Monoclinic Sr3Cu2In4 from first principles

The starting structure is a calculated one from the Alexandria database (agm005656456).

Our DFT code relaxed the cell in r2SCAN, with our DFT code's soft PAW datasets, plane waves to 500 eV, Gaussian smearing of 0.1 eV. A copy was also relaxed with PBEsol (our DFT code) and the machine-learned potential PET-MAD-S 1.6.

Computing times, on virtual CPUs of a shared AMD EPYC server
Method | k-points | One run
r2SCAN (our DFT code) | 8×8×4 | 84 s on 2 CPUs
r2SCAN (VASP) | 8×8×4 | not given
PBEsol (our DFT code) | 8×8×4 | 87 s on 1 CPU
HSE06 (our DFT code) | 8×8×4 | 64 s on 12 CPUs
PET-MAD-S 1.6 | n/a | under 1 s on 1 CPU
One run is the wall time to compute the 9-atom cell from scratch, at fixed geometry with those k-points, plus any analysis of its bands, orbitals and charges, which differs between methods.

The density of states is a broadened average over interpolated bands, and can be 20% or more from the value at the Fermi level itself.

Property | r2SCAN | PBEsol | PET-MAD-S 1.6
Formation energy (eV/atom) | −0.394 | −0.317 | −0.393
Volume per atom (Å³) | 27.24 | 26.13 | 27.13
Bulk modulus (GPa) | n/a | 42 | 39
Density of states at E_F (states/eV per atom) | 0.47 | 0.50 | n/a
Shear modulus (GPa) | n/a | 24 | 24
Debye temperature from elasticity (K) | n/a | 225 | 224
Highest phonon at Γ (cm⁻¹) | n/a | 152 | 154

It has no band gap in r2SCAN. It has none in HSE06 either.

At 0 K, PBEsol finds no imaginary vibration at the zone centre.

data_Sr3Cu2In4
_symmetry_space_group_name_H-M 'C2/m'
_symmetry_Int_Tables_number 12
_cell_length_a 11.66
_cell_length_b 4.744
_cell_length_c 9.469
_cell_angle_alpha 90
_cell_angle_beta 110.59
_cell_angle_gamma 90
loop_
_atom_site_label
_atom_site_fract_x
_atom_site_fract_y
_atom_site_fract_z
Cu1 0.5962 0 0.2666
Sr1 0 0 0
Sr2 0.3195 0 0.3602
In1 0.0235 0 0.3539
In2 0.7395 0 0.0884